Monoclinic Mg6Co4ZnCdSi4 from first principles

This crystal was built from Mg3Ir2ZnSi2 (P3m1) by replacing 50% of the Zn by Cd in an ordered pattern, then replacing Ir by Co.

r2SCAN: meta-GGA DFT (VASP), gave the structure
PBEsol: plane-wave DFT (VASP), relaxed for itself
SevenNet-l3i5: machine-learned potential, relaxed for itself

Computing times, on virtual CPUs of a shared Intel Xeon server
Method | k-points | One run
r2SCAN (VASP) | 8×5×8 | 7 min on 16 CPUs
PBEsol (VASP) | 8×5×8 | 3.6 min on 6 CPUs
SevenNet-l3i5 | n/a | 1.8 s on 1 CPU
One run is the wall time to compute the 16-atom cell from scratch, at fixed geometry with those k-points, plus any analysis of its bands, orbitals and charges, which differs between methods.

The properties listed below are for a state with no moment on Co. The density of states is a broadened average over interpolated bands, and can be 20% or more from the value at the Fermi level itself.

The crystal is monoclinic (Cm). Its primitive cell in fractional coordinates:
a, b, c = 3.983, 6.916, 9.679 Å; α, β, γ = 110.97°, 101.87°, 90°
Mg 0.996 0.0199 0.992
Mg 0.4985 0.4741 0.9969
Mg 0.8292 0.8263 0.6584
Mg 0.3315 0.335 0.6631
Mg 0.7388 0.075 0.4775
Mg 0.2397 0.5697 0.4794
Si 0.4055 0.0716 0.8109
Si 0.9134 0.5818 0.8267
Si 0.1596 0.8233 0.3191
Si 0.6554 0.3241 0.3107
Cd 0.5701 0.897 0.1401
Zn 0.0867 0.4249 0.1733
Co 0.6595 0.657 0.3189
Co 0.1584 0.1604 0.3169
Co 0.9096 0.2444 0.8191
Co 0.4112 0.745 0.8223

Formation energy (eV/atom): r2SCAN gives −0.181, PBEsol gives −0.268, SevenNet-l3i5 gives −0.197
Volume per atom (Å³): r2SCAN gives 15.18, PBEsol gives 15.06, SevenNet-l3i5 gives 15.31
Bulk modulus (GPa): SevenNet-l3i5 gives 97
Density of states within 0.4 eV of E_F (states/eV per atom): r2SCAN gives 0.32, PBEsol gives 0.35

It has no band gap in r2SCAN, and the states at the Fermi level are mainly Co d.

At 0 K, SevenNet-l3i5 finds no imaginary vibration in a supercell of 32 atoms.